Tetragonal Ta4NiGa from first principles

Ta4NiGa was modelled from Ta4CoGa (I422) by replacing Co by Ni.

The geometry is from r2SCAN (our DFT code, 500 eV cutoff) under symmetry constraints. Single-point runs followed with the hybrid HSE06 (our DFT code) and the hybrid HSE03+SOC (our DFT code). Values from PBEsol (our DFT code) follow a separate relaxation.

Computing times, on virtual CPUs of a shared AMD EPYC server
Method | k-points | One run
r2SCAN (our DFT code) | 10×10×10 | 74 s on 1 CPU
r2SCAN (VASP) | 10×10×10 | not given
PBEsol (our DFT code) | 10×10×10 | 48 s on 1 CPU
r2SCAN-L (VASP) | 10×10×10 | not given
r2SCAN+rVV10 (our DFT code) | 10×10×10 | 83 s on 4 CPUs
HSE06 (our DFT code) | 8×8×8 | 55 s on 6 CPUs
HSE03+SOC (our DFT code) | 8×8×8 | 2.6 min on 16 CPUs
RPA@r2SCAN (VASP) | n/a | not given
PBEsol+DMFT (w2dynamics) | 10×10×10 | not given
One run is the wall time to compute the 6-atom cell from scratch, at fixed geometry with those k-points, plus any analysis of its bands, orbitals and charges, which differs between methods. The RPA's time for a cell covers about twenty starts of its program, on the primitive cell and several k-meshes, which count as one run. DMFT's k-points and times are for primitive cells, which can have fewer atoms, and one run covers its bands and all the iterations of its loop.

The properties listed below are for a state with no moment on Ni. HSE06 tends to make a metal's bands too wide and its moments too large, so a GGA is often nearer to measurement. HSE03+SOC tends to make a metal's bands too wide and its moments too large, so a GGA is often nearer to measurement. HSE03 is the screened hybrid HSE with about the range that was first printed for it, which is shorter than HSE06's. The density of states is a broadened average over interpolated bands, and can be 20% or more from the value at the Fermi level itself.

Property | r2SCAN | HSE06 | PBEsol | HSE03+SOC
Formation energy (eV/atom) | −0.247 | n/a | −0.232 | n/a
Volume per atom (Å³) | 16.13 | n/a | 15.87 | n/a
Density of states at E_F (states/eV per atom) | 0.85 | 0.72 | 0.92 | 0.75

It has no band gap in r2SCAN, and the states at the Fermi level are mainly Ta d. It has none in HSE06 or HSE03+SOC either. Dynamical mean-field theory (PBEsol+DMFT in w2dynamics; U = 8.5 eV and J = 0.93 eV on Ni d) describes the paramagnet at 600 K. Such results depend on U and J. The paramagnet is a Fermi liquid. It has a mass enhancement of 1.0 and no large unscreened d moment.

At 0 K, the machine-learned potential SevenNet-0 finds no imaginary vibration in a supercell of 48 atoms. The RPA's numerical error is about 5 meV per atom in a crystal with a clear gap and 15 in one without, or at times three times that, so it doesn't resolve smaller differences. Its formation energies count from magnetic elements whose own energies can be 0.1 to 0.2 eV per atom off. In RPA@r2SCAN (VASP), at the r2SCAN geometry, this crystal's formation energy from the elements is −0.226 eV/atom.

The crystal is tetragonal (I422). Its primitive cell in JSON:
{"lattice_angstrom": [[-3.1181, 3.1181, 2.4887], [3.1181, -3.1181, 2.4887], [3.1181, 3.1181, -2.4887]], "species": ["Ni", "Ga", "Ta", "Ta", "Ta", "Ta"], "fractional": [[0.0, 0.0, 0.0], [0.5, 0.5, 0.0], [0.9068, 0.4068, 0.8136], [0.4068, 0.5932, 0.5], [0.5932, 0.0932, 0.1864], [0.0932, 0.9068, 0.5]]}